Relaxed structures: Ga2Te5

In Ga2Te5, one Te atom in 20 (4-fold site) was replaced by Si, Cr or Pd. All runs used one cell of 28 atoms, in which the atoms and the lattice relaxed.

Si substituting for Te (4-fold site) in Ga2Te5 (I4/m), 1 in 20, relaxed in r2SCAN (VASP):
{"group": "I4", "cell": {"a": 11.445, "c": 13.805}, "sites": [["Ga", "8c", 0.2451, 0.2487, 0.8735], ["Ga", "8c", 0.2468, 0.2485, 0.1214], ["Si", "2a", 0, 0, 0.0588], ["Te", "2a", 0, 0, 0.4974], ["Te", "4b", 0, 0.5, 0.247], ["Te", "8c", 0.0713, 0.7671, 0.9982], ["Te", "8c", 0.0747, 0.7444, 0.4975], ["Te", "8c", 0.0748, 0.2468, 0.7438], ["Te", "8c", 0.0754, 0.2467, 0.2512]]}

Si substituting for Te (4-fold site) in Ga2Te5 (I4/m), 1 in 20, relaxed in PBEsol (GPAW):
{"group": "I4", "cell": {"a": 11.043, "c": 13.584}, "sites": [["Ga", "8c", 0.2447, 0.2486, 0.8735], ["Ga", "8c", 0.2476, 0.2496, 0.121], ["Si", "2a", 0, 0, 0.0645], ["Te", "2a", 0, 0, 0.4969], ["Te", "4b", 0, 0.5, 0.2463], ["Te", "8c", 0.0628, 0.7611, 0.9988], ["Te", "8c", 0.0655, 0.7352, 0.497], ["Te", "8c", 0.0661, 0.2377, 0.7435], ["Te", "8c", 0.0674, 0.2374, 0.2508]]}

Cr substituting for Te (4-fold site) in Ga2Te5 (I4/m), 1 in 20, spin-polarized, relaxed in r2SCAN (VASP):
{"group": "I4/m", "cell": {"a": 11.466, "c": 13.821}, "sites": [["Cr", "2a", 0, 0, 0], ["Ga", "16i", 0.2454, 0.2474, 0.124], ["Te", "2b", 0, 0, 0.5], ["Te", "4d", 0, 0.5, 0.25], ["Te", "8h", 0.0704, 0.7647, 0], ["Te", "8h", 0.0763, 0.7452, 0.5], ["Te", "16i", 0.0757, 0.2477, 0.2541]]}

Cr substituting for Te (4-fold site) in Ga2Te5 (I4/m), 1 in 20, spin-polarized, relaxed in PBEsol (GPAW):
{"group": "I4/m", "cell": {"a": 11.07, "c": 13.617}, "sites": [["Cr", "2a", 0, 0, 0], ["Ga", "16i", 0.2455, 0.2478, 0.1239], ["Te", "2b", 0, 0, 0.5], ["Te", "4d", 0, 0.5, 0.25], ["Te", "8h", 0.062, 0.7597, 0], ["Te", "8h", 0.0677, 0.7363, 0.5], ["Te", "16i", 0.0677, 0.2389, 0.2543]]}

Pd substituting for Te (4-fold site) in Ga2Te5 (I4/m), 1 in 20, relaxed in r2SCAN (VASP):
{"group": "I4/m", "cell": {"a": 11.386, "c": 13.844}, "sites": [["Ga", "16i", 0.2427, 0.2459, 0.1241], ["Pd", "2a", 0, 0, 0], ["Te", "2b", 0, 0, 0.5], ["Te", "4d", 0, 0.5, 0.25], ["Te", "8h", 0.067, 0.7742, 0], ["Te", "8h", 0.0767, 0.7433, 0.5], ["Te", "16i", 0.0751, 0.2463, 0.2562]]}

Pd substituting for Te (4-fold site) in Ga2Te5 (I4/m), 1 in 20, relaxed in PBEsol (GPAW):
{"group": "I4/m", "cell": {"a": 11.021, "c": 13.646}, "sites": [["Ga", "16i", 0.2431, 0.2464, 0.124], ["Pd", "2a", 0, 0, 0], ["Te", "2b", 0, 0, 0.5], ["Te", "4d", 0, 0.5, 0.25], ["Te", "8h", 0.0593, 0.7678, 0], ["Te", "8h", 0.068, 0.735, 0.5], ["Te", "16i", 0.0676, 0.2382, 0.2563]]}
